Relaxed structures: ZnN2F2

In ZnN2F2, a fraction x of the Zn atoms was replaced by Cd. Every composition used one cell of 10 atoms with 2 of these sites, and the atoms and the lattice relaxed.

ZnCdN4F4 (C2/m), relaxed in HSE06+D3(BJ) (our DFT code):
{"group": "C2/m", "cell": {"a": 16.645, "b": 3.349, "c": 5.832, "beta": 109.64}, "sites": [["Cd", "2a", 0, 0, 0], ["F", "4i", 0.0599, 0.5, 0.2513], ["F", "4i", 0.0604, 0, 0.7051], ["N", "4i", 0.2033, 0, 0.1975], ["N", "4i", 0.2274, 0.5, 0.724], ["Zn", "2d", 0, 0.5, 0.5]]}

ZnCdN4F4 (C2/m), relaxed in PBEsol+D3(BJ) (SIESTA):
{"group": "C2/m", "cell": {"a": 15.415, "b": 3.293, "c": 5.772, "beta": 111.97}, "sites": [["Cd", "2a", 0, 0, 0], ["F", "4i", 0.0672, 0, 0.4214], ["F", "4i", 0.0683, 0.5, 0.8723], ["N", "4i", 0.2007, 0, 0.2055], ["N", "4i", 0.2202, 0.5, 0.7148], ["Zn", "2d", 0, 0.5, 0.5]]}

CdN2F2 (C2/m), relaxed in r2SCAN+D3(BJ) (our DFT code):
{"group": "C2/m", "cell": {"a": 6.138, "b": 3.543, "c": 7.305, "beta": 93.94}, "sites": [["Cd", "2a", 0, 0, 0], ["F", "4i", 0.177, 0.5, 0.1291], ["N", "4i", 0.0174, 0, 0.4276]]}

CdN2F2 (C2/m), relaxed in rVV10 (our DFT code):
{"group": "C2/m", "cell": {"a": 6.214, "b": 3.587, "c": 7.296, "beta": 94.09}, "sites": [["Cd", "2a", 0, 0, 0], ["F", "4i", 0.1776, 0.5, 0.1334], ["N", "4i", 0.0179, 0, 0.4269]]}

CdN2F2 (C2/m), relaxed in HSE06+D3(BJ) (our DFT code):
{"group": "C2/m", "cell": {"a": 6.143, "b": 3.545, "c": 7.534, "beta": 92.82}, "sites": [["Cd", "2a", 0, 0, 0], ["F", "4i", 0.1741, 0.5, 0.1251], ["N", "4i", 0.0121, 0, 0.429]]}

CdN2F2 (C2/m), relaxed in PBEsol+D3(BJ) (SIESTA):
{"group": "C2/m", "cell": {"a": 6.076, "b": 3.508, "c": 6.829, "beta": 96.43}, "sites": [["Cd", "2a", 0, 0, 0], ["F", "4i", 0.184, 0.5, 0.1416], ["N", "4i", 0.0312, 0, 0.4251]]}
